Crystal record: Ti4Zn2ON (Amm2)

Ti4Zn2ON was built from Ti2ZnN (Cmcm) by making a 1 + 1 superlattice of N and O (001) planes (on the ordered crystal's own axes).

VASP relaxed the cell in r2SCAN, with PBE PAW potentials (N, O, Ti_sv, Zn), a 520 eV cutoff, Gaussian smearing of 0.1 eV. A copy was also relaxed with PBEsol (VASP) and the machine-learned potential SevenNet-0.

Computing times, on virtual CPUs of a shared Intel Xeon server
Method | k-points | One run
r2SCAN (VASP) | 12×9×12 | not given
r2SCAN (GPAW) | 12×9×12 | 29 min on 8 CPUs
PBEsol (VASP) | 12×9×12 | not given
SevenNet-0 | n/a | under 1 s on 1 CPU
PBEsol+DMFT (w2dynamics) | 12×8×12 | not given
One run is the wall time to compute the 8-atom cell from scratch, at fixed geometry with those k-points, plus any analysis of its bands, orbitals and charges, which differs between methods. DMFT's k-points and times are for primitive cells, which can have fewer atoms, and one run covers its bands and all the iterations of its loop.

The density of states is a broadened average over interpolated bands, and can be 20% or more from the value at the Fermi level itself.

Formation energy (eV/atom): r2SCAN gives −1.340, PBEsol gives −1.335, SevenNet-0 gives −1.216
Volume per atom (Å³): r2SCAN gives 12.59, PBEsol gives 12.30, SevenNet-0 gives 12.65
Bulk modulus (GPa): SevenNet-0 gives 150
Density of states within 0.4 eV of E_F (states/eV per atom): r2SCAN gives 0.57, PBEsol gives 0.59

It has no band gap in r2SCAN, and the states at the Fermi level are mainly Ti d. Dynamical mean-field theory (PBEsol+DMFT in w2dynamics; U = 4.6 eV and J = 0.57 eV on Ti d; a static U of 6 eV on N p and 8 eV on O p) describes the paramagnet at 600 K. Such results depend on U and J, and some true Mott insulators stay metals. The paramagnet is a Fermi liquid. It has a mass enhancement of 1.3 and no large unscreened d moment.

At 0 K, SevenNet-0 finds no imaginary vibration in a supercell of 64 atoms.

The crystal is orthorhombic (Amm2). Its primitive cell in POSCAR format:
Ti4Zn2ON
1.0
-0.5426 2.937 0
0 0 4.1329
8.2943 0.0138 0
O N Ti Zn
1 1 4 2
Direct
0.7005 0.75 0.4009
0.2997 0.25 0.5994
0.1072 0.75 0.2144
0.8881 0.25 0.7762
0.2927 0.75 0.5853
0.711 0.25 0.4221
0.46 0.75 0.9201
0.5408 0.25 0.0816